Relaxed structures: Sr2CoNbO6

One point defect at a time was put into Sr2CoNbO6: Sr vacancy; Sr-on-Nb antisite; H interstitial. The perfect cell has 40 atoms. Its lattice was held, and the atoms relaxed.

A neutral Sr vacancy in Sr2CoNbO6 (Fm-3m), 40-atom cell, spin-polarized, relaxed in r2SCAN (VASP):
{"group": "P-43m", "cell": {"a": 7.77}, "sites": [["Co", "4e", 0.2434, 0.2434, 0.2434], ["Nb", "4e", 0.2608, 0.2608, 0.7392], ["O", "12i", 0.0008, 0.2487, 0.7513], ["O", "12i", 0.243, 0.243, 0.4958], ["Sr", "1a", 0, 0, 0], ["Sr", "3c", 0, 0.5, 0.5], ["Sr", "3d", 0, 0, 0.5]]}

A neutral Sr vacancy in Sr2CoNbO6 (Fm-3m), 40-atom cell, spin-polarized, relaxed in PBEsol (VASP) (doubtful):
{"group": "P-43m", "cell": {"a": 7.719}, "sites": [["Co", "4e", 0.2493, 0.2493, 0.2493], ["Nb", "4e", 0.2569, 0.2569, 0.7431], ["O", "12i", 0.0048, 0.2497, 0.2497], ["O", "12i", 0.2447, 0.2447, 0.4932], ["Sr", "1a", 0, 0, 0], ["Sr", "3c", 0, 0.5, 0.5], ["Sr", "3d", 0, 0, 0.5]]}

A neutral Sr-on-Nb antisite in Sr2CoNbO6 (Fm-3m), 40-atom cell, spin-polarized, relaxed in r2SCAN (VASP):
{"group": "R-3", "cell": {"a": 10.989, "c": 13.458}, "sites": [["Co", "3a", 0, 0, 0], ["Co", "9e", 0, 0.5, 0], ["Nb", "9d", 0, 0.5, 0.5], ["O", "18f", 0.0108, 0.7342, 0.2362], ["O", "18f", 0.0137, 0.7793, 0.739], ["O", "18f", 0.0591, 0.8681, 0.4041], ["O", "18f", 0.0781, 0.1629, 0.9186], ["Sr", "3b", 0, 0, 0.5], ["Sr", "6c", 0, 0, 0.248], ["Sr", "18f", 0.0135, 0.5051, 0.7494]]}

A neutral Sr-on-Nb antisite in Sr2CoNbO6 (Fm-3m), 40-atom cell, spin-polarized, relaxed in PBEsol (VASP) (doubtful):
{"group": "R-3", "cell": {"a": 10.916, "c": 13.37}, "sites": [["Co", "3a", 0, 0, 0], ["Co", "9e", 0, 0.5, 0], ["Nb", "9d", 0, 0.5, 0.5], ["O", "18f", 0.0059, 0.77, 0.7408], ["O", "18f", 0.0111, 0.7399, 0.2421], ["O", "18f", 0.0608, 0.8737, 0.4065], ["O", "18f", 0.0777, 0.1635, 0.9184], ["Sr", "3b", 0, 0, 0.5], ["Sr", "6c", 0, 0, 0.2542], ["Sr", "18f", 0.0064, 0.5013, 0.7515]]}
